Relaxed structures: RhPd2In3

In RhPd2In3, every Rh atom was replaced by Cu, Pt or Au. Each began in the structure of RhPd2In3, and the atoms and the lattice relaxed within its symmetry.

RhPd2In3 (P4/mmm), relaxed in PBEsol (our DFT code):
{"group": "P4/mmm", "cell": {"a": 3.182, "c": 9.965}, "sites": [["In", "1d", 0.5, 0.5, 0.5], ["In", "2h", 0.5, 0.5, 0.1628], ["Pd", "2g", 0, 0, 0.3294], ["Rh", "1a", 0, 0, 0]]}

RhPd2In3 (P4/mmm), relaxed in SG4 (VASP):
{"group": "P4/mmm", "cell": {"a": 3.182, "c": 9.973}, "sites": [["In", "1d", 0.5, 0.5, 0.5], ["In", "2h", 0.5, 0.5, 0.1629], ["Pd", "2g", 0, 0, 0.3295], ["Rh", "1a", 0, 0, 0]]}

RhPd2In3 (P4/mmm), relaxed in rVV10 (VASP):
{"group": "P4/mmm", "cell": {"a": 3.27, "c": 10.173}, "sites": [["In", "1d", 0.5, 0.5, 0.5], ["In", "2h", 0.5, 0.5, 0.1623], ["Pd", "2g", 0, 0, 0.3286], ["Rh", "1a", 0, 0, 0]]}

RhPd2In3 (P4/mmm), relaxed in r2SCAN+SOC (our DFT code):
{"group": "P4/mmm", "cell": {"a": 3.208, "c": 9.978}, "sites": [["In", "1d", 0.5, 0.5, 0.5], ["In", "2h", 0.5, 0.5, 0.1626], ["Pd", "2g", 0, 0, 0.3292], ["Rh", "1a", 0, 0, 0]]}

RhPd2In3 (P4/mmm), relaxed in HSE06 (our DFT code):
{"group": "P4/mmm", "cell": {"a": 3.153, "c": 10.325}, "sites": [["In", "1d", 0.5, 0.5, 0.5], ["In", "2h", 0.5, 0.5, 0.1612], ["Pd", "2g", 0, 0, 0.3296], ["Rh", "1a", 0, 0, 0]]}

RhPd2In3 (P4/mmm), relaxed in HSEsol+SOC (our DFT code):
{"group": "P4/mmm", "cell": {"a": 3.119, "c": 10.22}, "sites": [["In", "1d", 0.5, 0.5, 0.5], ["In", "2h", 0.5, 0.5, 0.1617], ["Pd", "2g", 0, 0, 0.3297], ["Rh", "1a", 0, 0, 0]]}

CuPd2In3 (P4/mmm), relaxed in SG4 (VASP):
{"group": "P4/mmm", "cell": {"a": 3.293, "c": 9.355}, "sites": [["Cu", "1a", 0, 0, 0], ["In", "1d", 0.5, 0.5, 0.5], ["In", "2h", 0.5, 0.5, 0.1629], ["Pd", "2g", 0, 0, 0.3296]]}

CuPd2In3 (P4/mmm), relaxed in rVV10 (VASP):
{"group": "P4/mmm", "cell": {"a": 3.385, "c": 9.62}, "sites": [["Cu", "1a", 0, 0, 0], ["In", "1d", 0.5, 0.5, 0.5], ["In", "2h", 0.5, 0.5, 0.1626], ["Pd", "2g", 0, 0, 0.3301]]}

CuPd2In3 (P4/mmm), relaxed in r2SCAN+SOC (our DFT code):
{"group": "P4/mmm", "cell": {"a": 3.312, "c": 9.415}, "sites": [["Cu", "1a", 0, 0, 0], ["In", "1d", 0.5, 0.5, 0.5], ["In", "2h", 0.5, 0.5, 0.1628], ["Pd", "2g", 0, 0, 0.329]]}

CuPd2In3 (P4/mmm), relaxed in HSE06 (our DFT code):
{"group": "P4/mmm", "cell": {"a": 3.294, "c": 9.603}, "sites": [["Cu", "1a", 0, 0, 0], ["In", "1d", 0.5, 0.5, 0.5], ["In", "2h", 0.5, 0.5, 0.1656], ["Pd", "2g", 0, 0, 0.3297]]}

CuPd2In3 (P4/mmm), relaxed in HSEsol+SOC (our DFT code):
{"group": "P4/mmm", "cell": {"a": 3.256, "c": 9.477}, "sites": [["Cu", "1a", 0, 0, 0], ["In", "1d", 0.5, 0.5, 0.5], ["In", "2h", 0.5, 0.5, 0.1649], ["Pd", "2g", 0, 0, 0.3293]]}

PtPd2In3 (P4/mmm), relaxed in PBEsol (our DFT code):
{"group": "P4/mmm", "cell": {"a": 3.259, "c": 9.729}, "sites": [["In", "1d", 0.5, 0.5, 0.5], ["In", "2h", 0.5, 0.5, 0.1679], ["Pd", "2g", 0, 0, 0.3349], ["Pt", "1a", 0, 0, 0]]}

PtPd2In3 (P4/mmm), relaxed in SG4 (VASP):
{"group": "P4/mmm", "cell": {"a": 3.256, "c": 9.742}, "sites": [["In", "1d", 0.5, 0.5, 0.5], ["In", "2h", 0.5, 0.5, 0.1678], ["Pd", "2g", 0, 0, 0.3346], ["Pt", "1a", 0, 0, 0]]}

PtPd2In3 (P4/mmm), relaxed in rVV10 (VASP):
{"group": "P4/mmm", "cell": {"a": 3.35, "c": 9.971}, "sites": [["In", "1d", 0.5, 0.5, 0.5], ["In", "2h", 0.5, 0.5, 0.168], ["Pd", "2g", 0, 0, 0.3361], ["Pt", "1a", 0, 0, 0]]}

PtPd2In3 (P4/mmm), relaxed in r2SCAN+SOC (our DFT code):
{"group": "P4/mmm", "cell": {"a": 3.277, "c": 9.781}, "sites": [["In", "1d", 0.5, 0.5, 0.5], ["In", "2h", 0.5, 0.5, 0.1674], ["Pd", "2g", 0, 0, 0.3344], ["Pt", "1a", 0, 0, 0]]}

PtPd2In3 (P4/mmm), relaxed in HSE06 (our DFT code):
{"group": "P4/mmm", "cell": {"a": 3.282, "c": 9.777}, "sites": [["In", "1d", 0.5, 0.5, 0.5], ["In", "2h", 0.5, 0.5, 0.1672], ["Pd", "2g", 0, 0, 0.3341], ["Pt", "1a", 0, 0, 0]]}

PtPd2In3 (P4/mmm), relaxed in HSEsol+SOC (our DFT code):
{"group": "P4/mmm", "cell": {"a": 3.247, "c": 9.671}, "sites": [["In", "1d", 0.5, 0.5, 0.5], ["In", "2h", 0.5, 0.5, 0.1677], ["Pd", "2g", 0, 0, 0.3341], ["Pt", "1a", 0, 0, 0]]}

AuPd2In3 (P4/mmm), relaxed in PBEsol (our DFT code):
{"group": "P4/mmm", "cell": {"a": 3.303, "c": 9.86}, "sites": [["Au", "1a", 0, 0, 0], ["In", "1d", 0.5, 0.5, 0.5], ["In", "2h", 0.5, 0.5, 0.1778], ["Pd", "2g", 0, 0, 0.3401]]}

AuPd2In3 (P4/mmm), relaxed in SG4 (VASP):
{"group": "P4/mmm", "cell": {"a": 3.301, "c": 9.852}, "sites": [["Au", "1a", 0, 0, 0], ["In", "1d", 0.5, 0.5, 0.5], ["In", "2h", 0.5, 0.5, 0.1774], ["Pd", "2g", 0, 0, 0.3397]]}

AuPd2In3 (P4/mmm), relaxed in rVV10 (VASP):
{"group": "P4/mmm", "cell": {"a": 3.411, "c": 10.097}, "sites": [["Au", "1a", 0, 0, 0], ["In", "1d", 0.5, 0.5, 0.5], ["In", "2h", 0.5, 0.5, 0.1781], ["Pd", "2g", 0, 0, 0.3422]]}

AuPd2In3 (P4/mmm), relaxed in r2SCAN+SOC (our DFT code):
{"group": "P4/mmm", "cell": {"a": 3.323, "c": 9.906}, "sites": [["Au", "1a", 0, 0, 0], ["In", "1d", 0.5, 0.5, 0.5], ["In", "2h", 0.5, 0.5, 0.1772], ["Pd", "2g", 0, 0, 0.3396]]}

AuPd2In3 (P4/mmm), relaxed in HSE06 (our DFT code):
{"group": "P4/mmm", "cell": {"a": 3.305, "c": 10.008}, "sites": [["Au", "1a", 0, 0, 0], ["In", "1d", 0.5, 0.5, 0.5], ["In", "2h", 0.5, 0.5, 0.1791], ["Pd", "2g", 0, 0, 0.3388]]}

AuPd2In3 (P4/mmm), relaxed in HSEsol+SOC (our DFT code):
{"group": "P4/mmm", "cell": {"a": 3.264, "c": 9.881}, "sites": [["Au", "1a", 0, 0, 0], ["In", "1d", 0.5, 0.5, 0.5], ["In", "2h", 0.5, 0.5, 0.1784], ["Pd", "2g", 0, 0, 0.3383]]}
